Relaxed structures: Ge3SSeTe

In Ge3SSeTe, one Ge atom in 12 (next to 3 S and 3 Se) was replaced by Al or In. All runs used one cell of 24 atoms, in which the atoms and the lattice relaxed.

Ge3SSeTe (P3m1), relaxed in PBEsol (GPAW):
{"group": "P3m1", "cell": {"a": 3.948, "c": 9.964}, "sites": [["Ge", "1a", 0, 0, 0.001], ["Ge", "1b", "1/3", "2/3", 0.6698], ["Ge", "1c", "2/3", "1/3", 0.3696], ["S", "1a", 0, 0, 0.4902], ["Se", "1c", "2/3", "1/3", 0.8075], ["Te", "1b", "1/3", "2/3", 0.1618]]}

Al substituting for Ge (next to 3 S and 3 Se) in Ge3SSeTe (P3m1), 1 in 12, relaxed in PBEsol (GPAW):
24
Lattice="3.9384 -6.865 -0.029 -7.9145 -0.0217 0.029 0.0371 -0.0214 -9.7487" pbc="T T T"
Ge -5.811 -3.535 -9.72
Ge -1.948 -3.449 -9.703
Ge -3.921 -0.035 -9.693
Ge 0.022 -0.036 -9.703
Se 1.955 -5.825 -7.854
Se -1.991 -5.74 -7.893
Se -0.04 -2.276 -7.871
Se -3.883 -2.25 -7.825
Ge -3.962 -4.602 -6.503
Ge 0.009 -4.606 -6.507
Ge -5.912 -1.175 -6.478
Al -1.88 -1.213 -6.422
S -2.013 -3.178 -4.957
S -0.245 -0.115 -4.957
S 1.961 -3.431 -4.853
S -3.862 -0.069 -4.815
Ge 1.995 -5.728 -3.617
Ge -3.947 -2.334 -3.588
Ge -0.035 -2.278 -3.62
Ge -1.777 -5.864 -3.521
Te -3.95 -4.609 -1.623
Te -0.027 -4.574 -1.623
Te -5.957 -1.159 -1.594
Te -2.003 -1.142 -1.584

In substituting for Ge (next to 3 S and 3 Se) in Ge3SSeTe (P3m1), 1 in 12, relaxed in PBEsol (GPAW):
{"group": "P3m1", "cell": {"a": 7.907, "c": 10.022}, "sites": [["Ge", "1b", "1/3", "2/3", 0.9899], ["Ge", "1c", "2/3", "1/3", 0.3606], ["Ge", "3d", 0.0007, 0.5003, 0.6722], ["Ge", "3d", 0.1682, 0.3365, 0.3683], ["Ge", "3d", 0.3342, 0.1671, 0.0044], ["In", "1a", 0, 0, 0.6597], ["S", "1b", "1/3", "2/3", 0.4902], ["S", "3d", 0.336, 0.168, 0.4872], ["Se", "1c", "2/3", "1/3", 0.8092], ["Se", "3d", 0.172, 0.3441, 0.814], ["Te", "1a", 0, 0, 0.1631], ["Te", "3d", 0.0029, 0.5015, 0.1631]]}
